Relaxed structures: HfSnSe3Te

In HfSnSe3Te, every Hf atom was replaced by Ti, Ge or Zr. Each began in the structure of HfSnSe3Te, and the atoms and the lattice relaxed within its symmetry.

TiSnSe3Te (P3m1), held on the lattice of HfSnSe3Te, relaxed in PBE+D3(BJ) (VASP):
{"group": "P3m1", "cell": {"a": 3.816, "c": 12.421}, "sites": [["Se", "1b", "1/3", "2/3", 0.6348], ["Se", "1c", "2/3", "1/3", 0.3754], ["Se", "1c", "2/3", "1/3", 0.8763], ["Sn", "1a", 0, 0, 0.5053], ["Te", "1b", "1/3", "2/3", 0.1258], ["Ti", "1a", 0, 0, 0.9824]]}
